Relaxed structures: Pb4S3Se

One point defect at a time was put into Pb4S3Se: S vacancy (site 2 of 2); Pb vacancy (next to 4 S and 2 Se); Li interstitial. The perfect cell has 32 atoms. Its lattice was held, and the atoms relaxed.

Pb4S3Se (P-1), relaxed in r2SCAN:
{"group": "P-1", "cell": {"a": 4.261, "b": 7.374, "c": 7.381, "alpha": 80.45, "beta": 73.22, "gamma": 90.0}, "sites": [["Pb", "2i", 0.1253, 0.381, 0.7493], ["Pb", "2i", 0.3709, 0.1293, 0.2586], ["S", "1e", 0.5, 0.5, 0], ["S", "2i", 0.2536, 0.7508, 0.4935], ["Se", "1a", 0, 0, 0]]}

Pb4S3Se (P-1), relaxed in PBEsol:
{"group": "P-1", "cell": {"a": 4.209, "b": 7.285, "c": 7.292, "alpha": 99.55, "beta": 106.78, "gamma": 90.0}, "sites": [["Pb", "2i", 0.1254, 0.3815, 0.251], ["Pb", "2i", 0.3708, 0.1298, 0.7412], ["S", "1e", 0.5, 0.5, 0], ["S", "2i", 0.2541, 0.7509, 0.5072], ["Se", "1a", 0, 0, 0]]}

A neutral S vacancy (site 2 of 2) in Pb4S3Se (P-1), 32-atom cell, relaxed in r2SCAN:
{"group": "P-1", "cell": {"a": 9.528, "b": 9.529, "c": 11.266, "alpha": 89.95, "beta": 65.01, "gamma": 72.51}, "sites": [["Pb", "2i", 0.0618, 0.5339, 0.6627], ["Pb", "2i", 0.0657, 0.0314, 0.1613], ["Pb", "2i", 0.1876, 0.5923, 0.9704], ["Pb", "2i", 0.1933, 0.0871, 0.4725], ["Pb", "2i", 0.3111, 0.6589, 0.2791], ["Pb", "2i", 0.3158, 0.16, 0.774], ["Pb", "2i", 0.4348, 0.7204, 0.5857], ["Pb", "2i", 0.4355, 0.2175, 0.0888], ["S", "1e", 0.5, 0.5, 0], ["S", "2i", 0.0012, 0.749, 0.2501], ["S", "2i", 0.1149, 0.8141, 0.5604], ["S", "2i", 0.1278, 0.3086, 0.0553], ["S", "2i", 0.3756, 0.446, 0.6866], ["S", "2i", 0.3782, 0.9387, 0.1914], ["Se", "2i", 0.2505, 0.8779, 0.8709], ["Se", "2i", 0.2526, 0.3725, 0.3763]]}

A neutral S vacancy (site 2 of 2) in Pb4S3Se (P-1), 32-atom cell, relaxed in PBEsol:
{"group": "P-1", "cell": {"a": 9.413, "b": 9.414, "c": 11.13, "alpha": 89.95, "beta": 65.01, "gamma": 72.51}, "sites": [["Pb", "2i", 0.0606, 0.5342, 0.6633], ["Pb", "2i", 0.0666, 0.0309, 0.1612], ["Pb", "2i", 0.1876, 0.5925, 0.9706], ["Pb", "2i", 0.1936, 0.0869, 0.4728], ["Pb", "2i", 0.3118, 0.659, 0.2789], ["Pb", "2i", 0.3151, 0.1615, 0.7741], ["Pb", "2i", 0.4336, 0.7205, 0.5854], ["Pb", "2i", 0.4358, 0.2175, 0.0885], ["S", "1e", 0.5, 0.5, 0], ["S", "2i", 0.0008, 0.749, 0.2502], ["S", "2i", 0.1133, 0.8143, 0.5601], ["S", "2i", 0.1281, 0.3079, 0.0542], ["S", "2i", 0.3757, 0.4472, 0.6865], ["S", "2i", 0.3783, 0.9389, 0.1915], ["Se", "2i", 0.2507, 0.8782, 0.8704], ["Se", "2i", 0.2528, 0.3725, 0.3767]]}

A neutral Pb vacancy (next to 4 S and 2 Se) in Pb4S3Se (P-1), 32-atom cell, relaxed in r2SCAN:
31
Lattice="7.0667 -6.3913 0.0033 5.7853 2.1304 7.2655 -8.3482 -2.1304 7.2589" pbc="T T T"
Se 7.043 -6.359 0.038
Pb 5.068 -4.203 0.949
S 3.121 -2.213 1.962
Pb 1.355 -0.024 2.739
Pb 1.326 -4.231 2.764
S 6.405 -4.238 3.585
S -0.619 -2.088 3.604
Pb 4.471 -6.446 4.534
Pb 4.528 -2.11 4.451
S -4.461 -2.17 5.235
S 2.647 -4.262 5.487
S 2.59 -0.026 5.465
Pb 7.72 -4.307 6.349
Pb 0.697 -6.378 6.39
Pb 0.676 -2.13 6.352
Se 5.8 -6.378 7.172
Se -1.232 -4.286 7.198
Se 5.803 -2.121 7.313
Pb 3.8 -4.324 8.211
Pb 3.797 -0.001 8.206
S 8.971 -4.232 9.026
S 1.924 -2.145 9.022
S 1.827 -6.288 9.135
Pb 0.007 -4.273 10.001
Pb -0.071 -0.042 10.047
S 5.121 -4.364 10.91
S -1.874 -2.067 11.072
Pb 3.252 -6.432 11.704
Pb 3.182 -2.113 11.809
S 1.34 -4.173 12.681
Pb -0.529 -2.1 13.569

A neutral Pb vacancy (next to 4 S and 2 Se) in Pb4S3Se (P-1), 32-atom cell, relaxed in PBEsol:
31
Lattice="6.9814 -6.314 0.0032 5.7154 2.1047 7.1777 -8.2474 -2.1047 7.1713" pbc="T T T"
Se 6.96 -6.294 0.025
Pb 5.002 -4.148 0.93
S 3.091 -2.176 1.903
Pb 1.304 -4.184 2.735
Pb 1.341 -0.007 2.701
S 6.339 -4.205 3.555
S -0.621 -2.079 3.57
Pb 4.484 -2.069 4.391
Pb 4.413 -6.358 4.475
S -4.411 -2.133 5.202
S 2.605 -4.207 5.412
S 2.573 -0.022 5.393
Pb 0.704 -6.31 6.302
Pb 7.626 -4.254 6.263
Pb 0.668 -2.105 6.265
Se 5.716 -6.315 7.111
Se -1.223 -4.227 7.128
Se 5.722 -2.102 7.207
Pb 3.76 -4.269 8.113
Pb 3.748 0.002 8.109
S 8.86 -4.192 8.935
S 1.891 -2.112 8.936
S 1.804 -6.227 9.019
Pb -0.002 -4.201 9.886
Pb -0.056 -0.033 9.917
S 5.058 -4.271 10.776
S -1.852 -2.06 10.918
Pb 3.199 -6.35 11.562
Pb 3.158 -2.088 11.659
S 1.33 -4.165 12.54
Pb -0.516 -2.072 13.42

A neutral Li interstitial in Pb4S3Se (P-1), 32-atom cell, relaxed in r2SCAN:
33
Lattice="7.0667 -6.3913 0.0033 5.7853 2.1304 7.2655 -8.3482 -2.1304 7.2589" pbc="T T T"
Pb 4.956 -4.257 1.179
S 3.134 -2.124 1.823
Pb 1.252 0.011 2.706
Pb 1.24 -4.262 2.814
S -0.645 -2.079 3.602
S 6.442 -4.25 3.672
Pb 4.536 -6.339 4.534
Pb 4.51 -2.16 4.543
S -4.435 -2.115 5.439
S 2.582 -0.042 5.441
S 2.64 -4.243 5.47
Pb 0.673 -2.149 6.326
Pb 0.952 -6.371 6.381
Pb 7.822 -4.228 6.358
Se -1.286 -4.335 7.232
Se 5.783 -6.389 7.281
Se 5.795 -2.111 7.279
Pb 3.79 0.053 8.139
Pb -3.201 -2.215 8.172
Pb 3.836 -4.229 8.271
S 1.864 -2.102 9.044
S 1.924 -6.415 9.067
S 8.913 -4.262 9.115
Pb 0.071 -4.285 10.036
Pb -0.06 0.032 10.04
S -1.905 -2.194 10.864
S 5.099 -4.26 10.961
Pb 3.177 -6.707 11.634
Pb 3.159 -1.868 11.584
S 1.383 -4.262 12.729
Li 3.805 -4.266 13.07
Pb -0.526 -2.148 13.604
Se 4.489 -6.343 14.477

A neutral Li interstitial in Pb4S3Se (P-1), 32-atom cell, relaxed in PBEsol:
33
Lattice="6.9814 -6.314 0.0032 5.7154 2.1047 7.1777 -8.2474 -2.1047 7.1713" pbc="T T T"
Pb 4.899 -4.208 1.155
S 3.095 -2.092 1.808
Pb 1.244 0.018 2.687
Pb 1.231 -4.207 2.778
S 6.371 -4.195 3.633
S -0.633 -2.052 3.553
Pb 4.473 -6.27 4.469
Pb 4.455 -2.123 4.476
S 2.615 -4.185 5.406
S -4.377 -2.092 5.379
S 2.545 -0.044 5.378
Pb 0.661 -2.123 6.236
Pb 0.929 -6.293 6.288
Pb 7.72 -4.184 6.279
Se -1.272 -4.28 7.149
Se 5.713 -6.309 7.194
Se 5.726 -2.083 7.195
Pb -3.179 -2.174 8.081
Pb 3.737 0.044 8.052
Pb 3.78 -4.178 8.157
S 1.834 -2.074 8.926
S 1.902 -6.336 8.953
S 8.801 -4.216 9.01
Pb 0.065 -4.235 9.912
Pb -0.053 0.021 9.923
S -1.868 -2.17 10.74
S 5.037 -4.211 10.831
Pb 3.125 -1.872 11.447
Pb 3.137 -6.602 11.501
S 1.377 -4.216 12.574
Li 3.769 -4.216 12.927
Pb -0.524 -2.118 13.431
Se 4.442 -6.272 14.305
